Relaxed structures: Ga4SnSiO10

The amount of N in Ga4SnSiO10 was varied, by putting it in place of one O atom (site 2 of 6) in cells of 48, 32 and 16 atoms. In each cell the atoms and the lattice relaxed.

N substituting for O (site 2 of 6) in Ga4SnSiO10 (Amm2), 3.33% N, spin-polarized, relaxed in PBEsol:
48
Lattice="5.3858 -4.9535 0.0096 5.3858 4.9535 -0.0096 0 -0.0192 9.9857" pbc="T T T"
Ga 5.386 -3.713 0.686
Ga 3.546 1.378 0.819
Ga 7.226 1.378 0.819
O 5.386 1.924 0.985
O 3.695 -3.032 1.102
O 7.077 -3.032 1.102
O 5.386 4.382 1.177
O 3.696 -0.512 1.359
O 7.076 -0.512 1.359
O 3.558 2.772 2.312
O 7.214 2.772 2.312
Si 5.386 3.153 2.395
Si 3.585 -1.791 2.542
Si 7.186 -1.791 2.542
O 5.386 -2.187 2.694
O 5.386 4.381 3.621
N 5.386 1.803 3.738
O 3.463 -0.62 3.795
O 7.309 -0.62 3.795
O 3.506 -3.088 3.918
O 7.265 -3.088 3.918
Ga 5.386 -3.556 4.178
Ga 3.622 1.222 4.292
Ga 7.149 1.222 4.292
Ga 5.386 3.696 5.365
Ga 3.54 -1.405 5.517
Ga 7.231 -1.405 5.517
O 5.386 -1.976 5.573
O 3.715 2.928 5.666
O 7.057 2.928 5.666
O 5.386 -4.472 5.934
O 3.585 0.398 6.067
O 7.186 0.398 6.067
O 3.575 -2.324 7.328
O 7.196 -2.324 7.328
Sn 5.386 -3.161 7.435
Sn 3.585 1.746 7.539
Sn 7.187 1.746 7.539
O 5.386 2.587 7.721
O 5.386 -4.526 8.905
O 3.517 0.455 9.048
O 7.255 0.455 9.048
O 5.386 -1.947 9.232
O 3.488 2.98 9.345
O 7.284 2.98 9.345
Ga 5.386 3.55 9.452
Ga 3.632 -1.305 9.634
Ga 7.139 -1.305 9.634

N substituting for O (site 2 of 6) in Ga4SnSiO10 (Amm2), 5% N, spin-polarized, relaxed in PBEsol:
32
Lattice="1.8091 4.9338 -0.0181 -7.2185 -0.0066 -0.01 0.0136 -0.0412 10.0032" pbc="T T T"
Ga -3.627 1.286 0.7
Ga 0.013 1.38 0.836
O -1.843 1.904 0.959
O -5.376 1.906 1.103
O -1.886 4.372 1.188
O -5.353 4.432 1.376
O -0.035 2.796 2.279
Si -1.794 3.15 2.414
O -3.568 2.699 2.53
Si -5.445 3.107 2.501
O -1.748 4.385 3.625
N -5.484 1.784 3.841
O -1.724 1.851 3.816
O -5.476 4.224 3.822
Ga -3.575 1.354 4.153
Ga -0.03 1.205 4.359
Ga -1.766 3.633 5.337
O -3.503 2.98 5.637
Ga -5.41 3.515 5.585
O -0.071 2.895 5.686
O -3.47 0.456 5.938
O -0.088 0.375 6.116
O -5.386 2.524 7.271
Sn -3.571 1.721 7.469
Sn 0.016 1.751 7.569
O -1.789 2.584 7.701
O -3.647 0.382 8.938
O 0.086 0.461 9.084
O -3.694 2.917 9.309
O 0.109 3.004 9.324
Ga -1.817 3.517 9.476
Ga -5.382 3.63 9.659

N substituting for O (site 2 of 6) in Ga4SnSiO10 (Amm2), 10% N, spin-polarized, relaxed in PBEsol:
16
Lattice="3.6092 0 0 -1.8046 4.9587 -0.0389 0 -0.0782 9.969" pbc="T T T"
Ga 0 1.358 0.814
O 1.805 1.966 0.939
O 1.805 4.462 1.299
O 0 2.768 2.301
Si 1.805 3.123 2.431
N 1.805 1.711 3.725
O 1.805 4.208 3.766
Ga 0 1.192 4.261
O 0 2.88 5.602
Ga 1.805 3.556 5.554
O 0 0.38 6.058
O 1.805 2.623 7.404
Sn 0 1.748 7.515
O 0 0.439 9.006
O 0 3.026 9.233
Ga 1.805 3.606 9.532
